Relaxed structures: In4AsP3

In In4AsP3, every P atom was replaced by N or Sb. Each began in the structure of In4AsP3, and the atoms and the lattice relaxed within its symmetry.

In4AsP3 (P-43m), relaxed in PBE (VASP):
{"group": "P-43m", "cell": {"a": 6.013}, "sites": [["As", "1b", 0.5, 0.5, 0.5], ["In", "4e", 0.2458, 0.2458, 0.7542], ["P", "3d", 0, 0, 0.5]]}

In4AsP3 (P-43m), relaxed in RPBE (SIESTA):
{"group": "P-43m", "cell": {"a": 6.092}, "sites": [["As", "1b", 0.5, 0.5, 0.5], ["In", "4e", 0.2459, 0.2459, 0.7541], ["P", "3d", 0, 0, 0.5]]}

In4AsN3 (P-43m), relaxed in PBE (VASP):
{"group": "P-43m", "cell": {"a": 5.334}, "sites": [["As", "1b", 0.5, 0.5, 0.5], ["In", "4e", 0.2273, 0.2273, 0.7727], ["N", "3d", 0, 0, 0.5]]}

In4AsN3 (P-43m), relaxed in r2SCAN (VASP):
{"group": "P-43m", "cell": {"a": 5.278}, "sites": [["As", "1b", 0.5, 0.5, 0.5], ["In", "4e", 0.2273, 0.2273, 0.7727], ["N", "3d", 0, 0, 0.5]]}

In4AsN3 (P-43m), relaxed in RPBE (SIESTA):
{"group": "P-43m", "cell": {"a": 5.425}, "sites": [["As", "1b", 0.5, 0.5, 0.5], ["In", "4e", 0.2277, 0.2277, 0.7723], ["N", "3d", 0, 0, 0.5]]}

In4Sb3As (P-43m), relaxed in LDA (GPAW):
{"group": "P-43m", "cell": {"a": 6.332}, "sites": [["As", "1b", 0.5, 0.5, 0.5], ["In", "4e", 0.2584, 0.2584, 0.7416], ["Sb", "3d", 0, 0, 0.5]]}

In4Sb3As (P-43m), relaxed in RPBE (SIESTA):
{"group": "P-43m", "cell": {"a": 6.617}, "sites": [["As", "1b", 0.5, 0.5, 0.5], ["In", "4e", 0.2581, 0.2581, 0.7419], ["Sb", "3d", 0, 0, 0.5]]}
